Relaxed structures: Ga5AlAs2Sb4

The amount of Si in Ga5AlAs2Sb4 was varied, by putting it in place of one Sb atom (site 2 of 4) in cells of 24 and 12 atoms. In each cell the atoms and the lattice relaxed.

Ga5AlAs2Sb4 (Pm), relaxed in SG4 (VASP):
{"group": "Pm", "cell": {"a": 7.298, "b": 4.22, "c": 10.312, "beta": 90.08}, "sites": [["Al", "1a", 0.3182, 0, 0.657], ["As", "1a", 0.0028, 0, 0.7501], ["As", "1a", 0.3283, 0, 0.4161], ["Ga", "1a", 0.0023, 0, 0.99], ["Ga", "1a", 0.6527, 0, 0.3422], ["Ga", "1b", 0.1772, 0.5, 0.3374], ["Ga", "1b", 0.5, 0.5, 0.9966], ["Ga", "1b", 0.8479, 0.5, 0.6765], ["Sb", "1a", 0.6683, 0, 0.0851], ["Sb", "1b", 0.1673, 0.5, 0.0826], ["Sb", "1b", 0.4992, 0.5, 0.7435], ["Sb", "1b", 0.8358, 0.5, 0.4227]]}

Ga5AlAs2Sb4 (Pm), relaxed in r2SCAN+SOC (our DFT code):
{"group": "Pm", "cell": {"a": 7.328, "b": 4.238, "c": 10.355, "beta": 90.04}, "sites": [["Al", "1a", 0.319, 0, 0.6575], ["As", "1a", 0.003, 0, 0.75], ["As", "1a", 0.3292, 0, 0.4167], ["Ga", "1a", 0.0025, 0, 0.9902], ["Ga", "1a", 0.6536, 0, 0.3415], ["Ga", "1b", 0.1771, 0.5, 0.3371], ["Ga", "1b", 0.5, 0.5, 0.9971], ["Ga", "1b", 0.8466, 0.5, 0.6763], ["Sb", "1a", 0.6678, 0, 0.0845], ["Sb", "1b", 0.1673, 0.5, 0.0823], ["Sb", "1b", 0.4983, 0.5, 0.7442], ["Sb", "1b", 0.8356, 0.5, 0.4227]]}

Si substituting for Sb (site 2 of 4) in Ga5AlAs2Sb4 (Pm), 12.5% Si, relaxed in r2SCAN (our DFT code):
24
Lattice="7.2574 4.1896 0.01 -7.2574 4.1896 -0.01 0.014 -4.1896 10.3196" pbc="T T T"
Ga -0.025 0 0.092
Ga 0.162 4.19 0.057
As -0.015 0 2.569
Sb -3.614 2.089 2.586
Sb 3.643 2.101 2.596
As -0.002 4.19 2.554
Ga 1.124 2.095 3.36
Ga 1.124 6.284 3.36
Al -2.313 0 3.543
Al -2.309 4.19 3.517
As -2.381 0 6.021
Sb -6.044 2.129 5.967
Sb 1.213 2.061 5.977
As -2.422 4.19 6.014
Ga -4.748 0 6.797
Ga -1.279 2.115 6.84
Ga 5.978 2.075 6.85
Ga 2.519 0 7.016
Sb -4.802 0 9.442
Si 2.429 0 9.439
Sb -1.213 -2.065 9.47
Sb -1.213 2.065 9.47
Ga 3.557 -1.941 10.303
Ga 3.557 1.941 10.303

Si substituting for Sb (site 2 of 4) in Ga5AlAs2Sb4 (Pm), 12.5% Si, relaxed in PBEsol (our DFT code):
24
Lattice="7.2349 4.1763 0.0075 -7.2349 4.1763 -0.0075 0.0103 -4.1763 10.2923" pbc="T T T"
Ga -0.021 0 0.086
Ga 0.161 4.176 0.057
As 0 4.176 2.545
As -0.012 0 2.557
Sb -3.606 2.082 2.58
Sb 3.629 2.094 2.587
Ga 1.118 2.088 3.351
Ga 1.118 6.265 3.351
Al -2.305 0 3.537
Al -2.302 4.176 3.511
As -2.374 0 6.012
Sb -6.029 2.124 5.954
Sb 1.206 2.053 5.961
As -2.419 4.176 6.003
Ga -4.736 0 6.779
Ga -1.278 2.108 6.825
Ga 5.957 2.068 6.833
Ga 2.509 0 6.994
Sb -1.214 -2.056 9.446
Sb -4.785 0 9.417
Si 2.413 0 9.409
Sb -1.214 2.056 9.446
Ga 3.542 -1.931 10.275
Ga 3.542 1.931 10.275

Si substituting for Sb (site 2 of 4) in Ga5AlAs2Sb4 (Pm), 12.5% Si, relaxed in SG4 (VASP):
24
Lattice="7.2207 4.1681 0.0083 -7.2207 4.1681 -0.0083 0.0115 -4.1681 10.2755" pbc="T T T"
Ga -0.022 0 0.085
Ga 0.164 4.168 0.059
As 0.001 4.168 2.54
As -0.012 0 2.55
Sb -3.598 2.078 2.576
Sb 3.623 2.09 2.584
Ga 1.113 2.083 3.344
Ga 1.113 6.253 3.344
Al -2.295 0 3.536
Al -2.292 4.168 3.508
Sb -6.017 2.121 5.942
As -2.365 0 6.004
Sb 1.204 2.047 5.951
As -2.413 4.168 5.994
Ga -4.725 0 6.764
Ga -1.276 2.105 6.814
Ga 5.945 2.063 6.823
Ga 2.507 0 6.984
Sb -1.212 -2.049 9.432
Sb -4.772 0 9.4
Si 2.406 0 9.391
Sb -1.212 2.049 9.432
Ga 3.532 -1.923 10.259
Ga 3.532 1.923 10.259

Si substituting for Sb (site 2 of 4) in Ga5AlAs2Sb4 (Pm), 12.5% Si, relaxed in r2SCAN+SOC (our DFT code):
24
Lattice="7.2704 4.1887 0.0165 -7.2704 4.1887 -0.0165 0.0233 -4.1887 10.304" pbc="T T T"
Ga -0.021 0 0.089
Ga 0.163 4.189 0.051
As -0.013 0 2.568
Sb -3.619 2.089 2.58
Sb 3.651 2.1 2.596
As -0.002 4.189 2.551
Ga 1.129 2.096 3.353
Ga 1.129 6.282 3.353
Al -2.314 0 3.533
Al -2.311 4.189 3.508
As -2.381 0 6.012
Sb -6.05 2.127 5.956
Sb 1.221 2.061 5.973
As -2.422 4.189 6.005
Ga -4.749 0 6.782
Ga -1.275 2.115 6.828
Ga 5.995 2.074 6.844
Ga 2.53 0 7.008
Sb -4.802 0 9.428
Si 2.438 0 9.431
Sb -1.207 -2.065 9.458
Sb -1.207 2.065 9.458
Ga 3.575 -1.938 10.285
Ga 3.575 1.938 10.285

Si substituting for Sb (site 2 of 4) in Ga5AlAs2Sb4 (Pm), 12.5% Si, relaxed in HSE06 (our DFT code):
24
Lattice="7.2611 4.1885 0.013 -7.2611 4.1885 -0.013 0.0182 -4.1885 10.3673" pbc="T T T"
Ga -0.028 0 0.102
Ga 0.155 4.188 0.07
As -0.016 0 2.584
Sb -3.611 2.088 2.6
Sb 3.65 2.101 2.613
As -0.003 4.188 2.571
Ga 1.129 2.094 3.379
Ga 1.129 6.282 3.379
Al -2.312 4.188 3.534
Al -2.315 0 3.562
As -2.38 0 6.045
Sb -6.043 2.128 5.99
Sb 1.218 2.061 6.003
As -2.421 4.188 6.037
Ga -4.748 0 6.825
Ga -1.274 2.114 6.864
Ga 5.987 2.075 6.877
Ga 2.522 0 7.04
Sb -1.212 -2.064 9.502
Sb -4.8 0 9.479
Si 2.429 0 9.473
Sb -1.212 2.064 9.502
Ga 3.564 -1.939 10.367
Ga 3.564 1.939 10.367

Si substituting for Sb (site 2 of 4) in Ga5AlAs2Sb4 (Pm), 25% Si, relaxed in r2SCAN (our DFT code):
12
Lattice="0 -4.1438 0 7.2276 0 0.0226 0.0317 0 10.2369" pbc="T T T"
Ga 0.156 0 0.037
Sb 3.617 -2.072 2.536
As 7.221 0 2.559
Ga 1.127 -2.072 3.341
Al 4.923 0 3.508
Sb 1.239 -2.072 5.966
As 4.834 0 5.995
Ga 5.973 -2.072 6.808
Ga 2.53 0 6.963
Sb 6.022 -2.072 9.433
Si 2.456 0 9.385
Ga 3.474 -2.072 10.145

Si substituting for Sb (site 2 of 4) in Ga5AlAs2Sb4 (Pm), 25% Si, relaxed in PBEsol (our DFT code):
12
Lattice="0 -4.1285 0 7.2083 0 0.0236 0.033 0 10.2112" pbc="T T T"
Ga 0.158 0 0.033
Sb 3.606 -2.064 2.525
As 7.202 0 2.547
Ga 1.123 -2.064 3.332
Al 4.911 0 3.503
Sb 1.236 -2.064 5.949
As 4.821 0 5.986
Ga 5.959 -2.064 6.797
Ga 2.525 0 6.948
Sb 6.005 -2.064 9.416
Si 2.452 0 9.363
Ga 3.465 -2.064 10.115

Si substituting for Sb (site 2 of 4) in Ga5AlAs2Sb4 (Pm), 25% Si, relaxed in SG4 (VASP):
12
Lattice="0 -4.1184 0 7.1959 0 0.0244 0.0341 0 10.1947" pbc="T T T"
Ga 0.162 0 0.033
Sb 3.598 -2.059 2.518
As 7.188 0 2.542
Ga 1.117 -2.059 3.326
Al 4.906 0 3.502
Sb 1.237 -2.059 5.939
As 4.815 0 5.978
Ga 5.951 -2.059 6.787
Ga 2.526 0 6.94
Si 2.449 0 9.348
Sb 5.993 -2.059 9.404
Ga 3.455 -2.059 10.095

Si substituting for Sb (site 2 of 4) in Ga5AlAs2Sb4 (Pm), 25% Si, relaxed in r2SCAN+SOC (our DFT code):
12
Lattice="0 -4.1389 0 7.2278 0 0.0165 0.023 0 10.2472" pbc="T T T"
Ga 0.16 0 0.037
Sb 3.613 -2.069 2.534
As 7.217 0 2.553
Ga 1.126 -2.069 3.344
Al 4.921 0 3.508
Sb 1.23 -2.069 5.967
As 4.825 0 5.994
Ga 5.967 -2.069 6.812
Ga 2.526 0 6.973
Sb 6.013 -2.069 9.437
Si 2.448 0 9.395
Ga 3.47 -2.069 10.153

Si substituting for Sb (site 2 of 4) in Ga5AlAs2Sb4 (Pm), 25% Si, relaxed in HSE06 (our DFT code):
12
Lattice="0 -4.1504 0 7.2262 0 0.0149 0.0205 0 10.2814" pbc="T T T"
Ga 0.148 0 0.05
Sb 3.617 -2.075 2.551
As 7.215 0 2.565
Ga 1.125 -2.075 3.36
Al 4.917 0 3.52
Sb 1.23 -2.075 5.985
As 4.827 0 6.009
Ga 5.964 -2.075 6.824
Ga 2.522 0 6.982
Si 2.443 0 9.409
Sb 6.012 -2.075 9.455
Ga 3.469 -2.075 10.208
